Crystal record: Zr2Pd3ZnAl2 (P3m1)

This crystal was derived from Zr2Pd3AuAl2 (P3m1) by replacing Au by Zn.

Method
The geometry is from r2SCAN (our DFT code, 500 eV cutoff) under symmetry constraints. Values from the hybrid HSE06 (our DFT code) and PBEsol (our DFT code) follow a separate relaxation.

Computing times, on virtual CPUs of a shared AMD EPYC server
Method | k-points | One run
r2SCAN (our DFT code) | 10×10×5 | 78 s on 1 CPU
PBEsol (our DFT code) | 10×10×5 | 55 s on 1 CPU
TM (VASP) | 10×10×5 | not given
r2SCAN+rVV10 (our DFT code) | 10×10×5 | 51 s on 1 CPU
HSE06 (our DFT code) | 8×8×4 | 79 s on 6 CPUs
HISS (our DFT code) | 8×8×4 | 78 s on 6 CPUs
One run is the wall time to compute the 8-atom cell from scratch, at fixed geometry with those k-points, plus any analysis of its bands, orbitals and charges, which differs between methods.

The resistivity is only the part that phonons cause in a perfect, ordered crystal, by the Boltzmann equation with harmonic phonons and no thermal expansion. In tests, half of 74 compounds measured 1.1 to 2 times r2SCAN's value, or 1.2 to 2.1 times PBEsol's, in part from their defects. A quarter measured more, carbides often several times as much, and a few about a third less than was computed. The mean over directions is the inverse of the mean conductivity, and is near a polycrystal's value. HSE06 tends to make a metal's bands too wide and its moments too large, so a GGA is often nearer to measurement.

Structure
The crystal is trigonal (P3m1). Its primitive cell in POSCAR format:
Zr2Pd3ZnAl2
1.0
4.3218 0 0
-2.1609 3.7428 0
0 0 8.4121
Al Zr Pd Zn
2 2 3 1
Direct
0.6667 0.3333 0.2425
0.6667 0.3333 0.7295
0 0 0.9987
0.3333 0.6667 0.4901
0 0 0.3275
0 0 0.6669
0.3333 0.6667 0.1498
0.3333 0.6667 0.831

Stability
At 0 K, r2SCAN finds no imaginary vibration in a supercell of 256 atoms.

Properties
Method | Formation energy (eV/atom) | Volume per atom (Å³) | Resistivity from phonons at 300 K (mean over directions), in μΩ cm | Bulk modulus (GPa)
r2SCAN | −0.743 | 17.01 | 54.8 | n/a
HSE06 | −0.833 | 17.03 | n/a | n/a
PBEsol | −0.726 | 16.70 | 51.5 | 146

It has no band gap in r2SCAN. It has none in HSE06 or HISS either.